Crystal record: Ca3SiGe5 (R3)

Ca3SiGe5 was built from CaGe2 (R-3m) by relaxing it anew from a structure of space group P-3m1, then replacing 16.7% of the Ge by Si in an ordered pattern.

We optimised the atoms and lattice with plane-wave PBE in GPAW, keeping the symmetry. For comparison we relaxed it with the machine-learned potential PET-OMat-S.

Computing times, on virtual CPUs of a shared server
Method | k-points | One run
PBE (GPAW) | 5×5×5 | 5.1 min on 2 CPUs
PET-OMat-S | n/a | under 1 s on 1 CPU
One run is the wall time to compute the 9-atom cell from scratch, at fixed geometry with those k-points, plus any analysis of its bands, orbitals and charges, which differs between methods.

The density of states is a broadened average over interpolated bands, and can be 20% or more from the value at the Fermi level itself.

Formation energy (eV/atom): PBE gives −0.435, PET-OMat-S gives −0.453
Volume per atom (Å³): PBE gives 23.41, PET-OMat-S gives 23.27
Bulk modulus (GPa): PET-OMat-S gives 52
Density of states within 0.4 eV of E_F (states/eV per atom): PBE gives 0.14

It has no band gap in PBE.

At 0 K, PET-OMat-S finds no imaginary vibration in a supercell of 72 atoms. Its PBE energy of mixing from CaGe2 and CaSi2 in the P-3m1 structure is +7 meV/atom.

The crystal is trigonal (R3). Its primitive cell in POSCAR format:
Ca3SiGe5
1.0
-2.0161 -3.4919 4.9882
4.0321 0 4.9882
-2.0161 3.4919 4.9882
Ca Si Ge
3 1 5
Direct
0.0021 0.9922 0.0042
0.3256 0.3375 0.3354
0.6708 0.6687 0.6589
0.8652 0.5319 0.1985
0.2015 0.8682 0.5349
0.5369 0.2035 0.8702
0.7974 0.1395 0.4611
0.1277 0.464 0.8062
0.4728 0.7944 0.1307